Relaxed structures: KTlAu2I4

In KTlAu2I4, a fraction x of the Tl atoms was replaced by In. Every composition used one cell of 16 atoms with 2 of these sites, and the atoms and the lattice relaxed.

KTlAu2I4 (I222), relaxed in HSE06 (VASP):
{"group": "I222", "cell": {"a": 8.557, "b": 8.646, "c": 9.077}, "sites": [["Au", "4j", 0, 0.5, 0.1729], ["I", "8k", 0.2129, 0.2909, 0.7991], ["K", "2a", 0, 0, 0], ["Tl", "2c", 0, 0, 0.5]]}

KTlAu2I4 (I222), relaxed in WC (SIESTA):
{"group": "I222", "cell": {"a": 8.136, "b": 8.165, "c": 8.335}, "sites": [["Au", "4j", 0, 0.5, 0.1726], ["I", "8k", 0.2273, 0.2735, 0.7762], ["K", "2a", 0, 0, 0], ["Tl", "2c", 0, 0, 0.5]]}

K2TlInAu4I8 (P222), unstable to distortion according to a learned potential, relaxed in PBEsol (GPAW):
{"group": "P222", "cell": {"a": 8.234, "b": 8.295, "c": 8.495}, "sites": [["Au", "2r", 0.5, 0, 0.3293], ["Au", "2s", 0, 0.5, 0.1708], ["I", "4u", 0.2221, 0.2804, 0.7834], ["I", "4u", 0.2768, 0.2185, 0.2847], ["In", "1d", 0, 0, 0.5], ["K", "1a", 0, 0, 0], ["K", "1h", 0.5, 0.5, 0.5], ["Tl", "1e", 0.5, 0.5, 0]]}

K2TlInAu4I8 (P222), unstable to distortion according to a learned potential, relaxed in r2SCAN (VASP):
{"group": "P222", "cell": {"a": 8.459, "b": 8.546, "c": 8.698}, "sites": [["Au", "2r", 0.5, 0, 0.3288], ["Au", "2s", 0, 0.5, 0.1713], ["I", "4u", 0.2147, 0.2878, 0.7891], ["I", "4u", 0.2844, 0.2114, 0.29], ["In", "1d", 0, 0, 0.5], ["K", "1a", 0, 0, 0], ["K", "1h", 0.5, 0.5, 0.5], ["Tl", "1e", 0.5, 0.5, 0]]}

K2TlInAu4I8 (P222), unstable to distortion according to a learned potential, relaxed in WC (SIESTA):
{"group": "P222", "cell": {"a": 8.13, "b": 8.16, "c": 8.302}, "sites": [["Au", "2r", 0.5, 0, 0.327], ["Au", "2s", 0, 0.5, 0.1734], ["I", "4u", 0.2273, 0.2731, 0.775], ["I", "4u", 0.2717, 0.2261, 0.2764], ["In", "1d", 0, 0, 0.5], ["K", "1a", 0, 0, 0], ["K", "1h", 0.5, 0.5, 0.5], ["Tl", "1e", 0.5, 0.5, 0]]}

KInAu2I4 (I222), relaxed in HSE06 (VASP):
{"group": "I222", "cell": {"a": 8.53, "b": 8.654, "c": 8.968}, "sites": [["Au", "4j", 0, 0.5, 0.1749], ["I", "8k", 0.2143, 0.2919, 0.797], ["In", "2c", 0, 0, 0.5], ["K", "2a", 0, 0, 0]]}

KInAu2I4 (I222), relaxed in PBEsol (GPAW):
{"group": "I222", "cell": {"a": 8.227, "b": 8.286, "c": 8.452}, "sites": [["Au", "4j", 0, 0.5, 0.1715], ["I", "8k", 0.2231, 0.2809, 0.7832], ["In", "2c", 0, 0, 0.5], ["K", "2a", 0, 0, 0]]}

KInAu2I4 (I222), relaxed in r2SCAN (VASP):
{"group": "I222", "cell": {"a": 8.447, "b": 8.551, "c": 8.668}, "sites": [["Au", "4j", 0, 0.5, 0.1718], ["I", "8k", 0.216, 0.2888, 0.7895], ["In", "2c", 0, 0, 0.5], ["K", "2a", 0, 0, 0]]}

KInAu2I4 (I222), relaxed in WC (SIESTA):
{"group": "I222", "cell": {"a": 8.125, "b": 8.154, "c": 8.268}, "sites": [["Au", "4j", 0, 0.5, 0.1737], ["I", "8k", 0.2281, 0.2734, 0.7752], ["In", "2c", 0, 0, 0.5], ["K", "2a", 0, 0, 0]]}
